Relaxed structures: K2Be2AsP

One point defect at a time was put into K2Be2AsP: Be vacancy (next to 3 P); Be-on-As antisite. The perfect cell has 24 atoms. Its lattice was held, and the atoms relaxed.

K2Be2AsP (P-6m2), relaxed in PBEsol (Quantum ESPRESSO):
{"group": "P-6m2", "cell": {"a": 3.792, "c": 10.221}, "sites": [["As", "1c", "1/3", "2/3", 0], ["Be", "1d", "1/3", "2/3", 0.5], ["Be", "1e", "2/3", "1/3", 0], ["K", "2g", 0, 0, 0.2532], ["P", "1f", "2/3", "1/3", 0.5]]}

A neutral Be vacancy (next to 3 P) in K2Be2AsP (P-6m2), 24-atom cell, relaxed in PBEsol (Quantum ESPRESSO):
{"group": "P-6m2", "cell": {"a": 7.584, "c": 10.221}, "sites": [["As", "1a", 0, 0, 0], ["As", "3j", 0.5005, 0.001, 0], ["Be", "1e", "2/3", "1/3", 0], ["Be", "3j", 0.1666, 0.3332, 0], ["Be", "3k", 0.5012, 0.0023, 0.5], ["K", "2h", "1/3", "2/3", 0.2471], ["K", "6n", 0.3245, 0.1623, 0.261], ["P", "1f", "2/3", "1/3", 0.5], ["P", "3k", 0.1807, 0.3614, 0.5]]}

A neutral Be-on-As antisite in K2Be2AsP (P-6m2), 24-atom cell, spin-polarized, relaxed in PBEsol (Quantum ESPRESSO):
{"group": "P-6m2", "cell": {"a": 7.584, "c": 10.221}, "sites": [["As", "3j", 0.1674, 0.3348, 0], ["Be", "1c", "1/3", "2/3", 0], ["Be", "1e", "2/3", "1/3", 0], ["Be", "1f", "2/3", "1/3", 0.5], ["Be", "3j", 0.3311, 0.1656, 0], ["Be", "3k", 0.1667, 0.3334, 0.5], ["K", "2g", 0, 0, 0.2537], ["K", "6n", 0.5002, 0.0005, 0.2532], ["P", "1d", "1/3", "2/3", 0.5], ["P", "3k", 0.3333, 0.1667, 0.5]]}
